Relaxed structures: Co3Zn

Films of Co3Zn with (110) faces were cut to different thicknesses. Each has the bulk's composition, and bare surfaces. Indices refer to the conventional cell of the ordered crystal (P4/mmm). On the cubic axes of the simpler crystal in which Co and Zn aren't told apart, (110) is of the type {100}. The in-plane lattice was held at the bulk's, and all atoms relaxed.

Co3Zn (P4/mmm), spin-polarized, relaxed in SOGGA (VASP):
{"group": "P4/mmm", "cell": {"a": 2.512, "c": 6.879}, "sites": [["Co", "1a", 0, 0, 0], ["Co", "2h", 0.5, 0.5, 0.2362], ["Zn", "1b", 0, 0, 0.5]]}

The (110) surface of Co3Zn (P4/mmm), 3.6 Å film, spin-polarized, relaxed in r2SCAN (our DFT code):
8
Lattice="7.0814 0 0 0 3.595 0 0 0 14.782" pbc="T T F"
Zn 3.541 1.797 6.32
Co 1.746 0 6.573
Co 5.336 0 6.573
Co 0 1.797 6.614
Co 0 0 8.168
Co 1.746 1.797 8.209
Co 5.336 1.797 8.209
Zn 3.541 0 8.462

The (110) surface of Co3Zn (P4/mmm), 3.6 Å film, spin-polarized, relaxed in PBEsol (our DFT code):
8
Lattice="6.9055 0 0 0 3.564 0 0 0 14.782" pbc="T T F"
Zn 3.453 1.782 6.298
Co 1.723 0 6.639
Co 5.183 0 6.639
Co 0 1.782 6.629
Co 1.723 1.782 8.143
Co 5.183 1.782 8.143
Co 0 0 8.153
Zn 3.453 0 8.484

The (110) surface of Co3Zn (P4/mmm), 3.6 Å film, spin-polarized, relaxed in SOGGA (VASP):
8
Lattice="6.8787 0 0 0 3.553 0 0 0 14.782" pbc="T T F"
Zn 3.439 1.777 6.311
Co 1.708 0 6.633
Co 5.171 0 6.633
Co 0 1.777 6.627
Co 1.708 1.777 8.149
Co 5.171 1.777 8.149
Co 0 0 8.155
Zn 3.439 0 8.471

The (110) surface of Co3Zn (P4/mmm), 5.3 Å film, spin-polarized, relaxed in r2SCAN (our DFT code):
12
Lattice="7.0814 0 0 0 3.595 0 0 0 16.564" pbc="T T F"
Zn 3.541 1.797 6.316
Co 1.73 0 6.561
Co 5.352 0 6.561
Co 0 1.797 6.594
Co 0 0 8.282
Zn 3.541 0 8.282
Co 1.722 1.797 8.282
Co 5.359 1.797 8.282
Co 1.73 0 10.003
Co 5.352 0 10.003
Co 0 1.797 9.97
Zn 3.541 1.797 10.248

The (110) surface of Co3Zn (P4/mmm), 5.3 Å film, spin-polarized, relaxed in PBEsol (our DFT code):
12
Lattice="6.9055 0 0 0 3.564 0 0 0 16.564" pbc="T T F"
Zn 3.453 1.782 6.323
Co 1.616 0 6.547
Co 5.289 0 6.547
Co 0 1.782 6.635
Co 0 0 8.282
Zn 3.453 0 8.282
Co 1.674 1.782 8.282
Co 5.231 1.782 8.282
Co 0 1.782 9.929
Co 1.616 0 10.017
Co 5.289 0 10.017
Zn 3.453 1.782 10.241

The (110) surface of Co3Zn (P4/mmm), 5.3 Å film, spin-polarized, relaxed in SOGGA (VASP):
12
Lattice="6.8787 0 0 0 3.553 0 0 0 16.564" pbc="T T F"
Zn 3.439 1.777 6.337
Co 1.605 0 6.547
Co 5.273 0 6.547
Co 0 1.777 6.639
Co 0 0 8.282
Zn 3.439 0 8.282
Co 1.666 1.777 8.282
Co 5.212 1.777 8.282
Co 0 1.777 9.925
Co 1.605 0 10.017
Co 5.273 0 10.017
Zn 3.439 1.777 10.227

The (110) surface of Co3Zn (P4/mmm), 7.1 Å film, spin-polarized, relaxed in r2SCAN (our DFT code):
16
Lattice="7.0814 0 0 0 3.595 0 0 0 18.346" pbc="T T F"
Zn 3.541 1.797 6.298
Co 1.707 0 6.544
Co 5.374 0 6.544
Co 0 1.797 6.618
Zn 3.541 0 8.245
Co 0 0 8.297
Co 1.707 1.797 8.28
Co 5.374 1.797 8.28
Co 0 1.797 10.049
Co 1.707 0 10.066
Co 5.374 0 10.066
Zn 3.541 1.797 10.101
Co 0 0 11.728
Co 1.707 1.797 11.802
Co 5.374 1.797 11.802
Zn 3.541 0 12.048

The (110) surface of Co3Zn (P4/mmm), 7.1 Å film, spin-polarized, relaxed in PBEsol (our DFT code):
16
Lattice="6.9055 0 0 0 3.564 0 0 0 18.346" pbc="T T F"
Zn 3.453 1.782 6.312
Co 1.593 0 6.561
Co 5.312 0 6.561
Co 0 1.782 6.667
Zn 3.453 0 8.239
Co 0 0 8.324
Co 1.677 1.782 8.268
Co 5.228 1.782 8.268
Co 0 1.782 10.022
Co 1.677 0 10.078
Co 5.228 0 10.078
Zn 3.453 1.782 10.107
Co 0 0 11.679
Co 1.593 1.782 11.785
Co 5.312 1.782 11.785
Zn 3.453 0 12.034

The (110) surface of Co3Zn (P4/mmm), 7.1 Å film, spin-polarized, relaxed in SOGGA (VASP):
16
Lattice="6.8787 0 0 0 3.553 0 0 0 18.346" pbc="T T F"
Zn 3.439 1.777 6.325
Co 1.583 0 6.564
Co 5.296 0 6.564
Co 0 1.777 6.673
Zn 3.439 0 8.242
Co 0 0 8.327
Co 1.669 1.777 8.271
Co 5.21 1.777 8.271
Co 0 1.777 10.019
Co 1.669 0 10.075
Co 5.21 0 10.075
Zn 3.439 1.777 10.104
Co 0 0 11.673
Co 1.583 1.777 11.782
Co 5.296 1.777 11.782
Zn 3.439 0 12.02

The (110) surface of Co3Zn (P4/mmm), 8.9 Å film, spin-polarized, relaxed in r2SCAN (our DFT code):
20
Lattice="7.0814 0 0 0 3.595 0 0 0 20.128" pbc="T T F"
Zn 3.541 1.797 6.286
Co 1.702 0 6.535
Co 5.379 0 6.535
Co 0 1.797 6.614
Zn 3.541 0 8.224
Co 0 0 8.31
Co 1.706 1.797 8.283
Co 5.375 1.797 8.283
Co 1.693 0 10.064
Co 5.389 0 10.064
Co 0 1.797 10.064
Zn 3.541 1.797 10.064
Co 0 0 11.818
Co 1.706 1.797 11.845
Co 5.375 1.797 11.845
Zn 3.541 0 11.904
Co 0 1.797 13.513
Co 1.702 0 13.593
Co 5.379 0 13.593
Zn 3.541 1.797 13.842

The (110) surface of Co3Zn (P4/mmm), 8.9 Å film, spin-polarized, relaxed in PBEsol (our DFT code):
20
Lattice="6.9055 0 0 0 3.564 0 0 0 20.128" pbc="T T F"
Zn 3.453 1.782 6.31
Co 1.586 0 6.557
Co 5.32 0 6.557
Co 0 1.782 6.659
Zn 3.453 0 8.222
Co 0 0 8.341
Co 1.663 1.782 8.269
Co 5.242 1.782 8.269
Co 1.67 0 10.064
Co 5.235 0 10.064
Co 0 1.782 10.064
Zn 3.453 1.782 10.064
Co 0 0 11.787
Zn 3.453 0 11.906
Co 1.663 1.782 11.859
Co 5.242 1.782 11.859
Co 0 1.782 13.469
Co 1.586 0 13.571
Co 5.32 0 13.571
Zn 3.453 1.782 13.818

The (110) surface of Co3Zn (P4/mmm), 8.9 Å film, spin-polarized, relaxed in SOGGA (VASP):
20
Lattice="6.8787 0 0 0 3.553 0 0 0 20.128" pbc="T T F"
Zn 3.439 1.777 6.325
Co 1.576 0 6.564
Co 5.303 0 6.564
Co 0 1.777 6.67
Zn 3.439 0 8.227
Co 0 0 8.347
Co 1.655 1.777 8.276
Co 5.223 1.777 8.276
Co 1.661 0 10.064
Co 5.217 0 10.064
Co 0 1.777 10.064
Zn 3.439 1.777 10.064
Co 0 0 11.781
Zn 3.439 0 11.901
Co 1.655 1.777 11.851
Co 5.223 1.777 11.851
Co 0 1.777 13.458
Co 1.576 0 13.564
Co 5.303 0 13.564
Zn 3.439 1.777 13.803
